Relaxed structures: CsCdF3

In CsCdF3, one Cd atom in 7 was replaced by Al, Ag or In. All runs used one cell of 35 atoms, in which the atoms and the lattice relaxed.

Ag substituting for Cd in CsCdF3 (Pm-3m), 1 in 7, spin-polarized, relaxed in PBEsol (Quantum ESPRESSO):
{"group": "R-3", "cell": {"a": 16.679, "c": 7.722}, "sites": [["Ag", "3a", 0, 0, 0], ["Cd", "18f", 0.0475, 0.8093, 0.6663], ["Cs", "3b", 0, 0, 0.5], ["Cs", "18f", 0.0472, 0.811, 0.1656], ["F", "9d", 0, 0.5, 0.5], ["F", "18f", 0.0237, 0.4047, 0.833], ["F", "18f", 0.024, 0.9043, 0.8326], ["F", "18f", 0.0715, 0.2144, 0.4999]]}

In substituting for Cd in CsCdF3 (Pm-3m), 1 in 7, relaxed in PBEsol (Quantum ESPRESSO) (doubtful):
{"group": "R-3", "cell": {"a": 16.749, "c": 7.761}, "sites": [["Cd", "18f", 0.0479, 0.8105, 0.6679], ["Cs", "3b", 0, 0, 0.5], ["Cs", "18f", 0.0486, 0.806, 0.1695], ["F", "9d", 0, 0.5, 0.5], ["F", "18f", 0.0233, 0.9098, 0.8419], ["F", "18f", 0.0255, 0.407, 0.8316], ["F", "18f", 0.0699, 0.2116, 0.5006], ["In", "3a", 0, 0, 0]]}
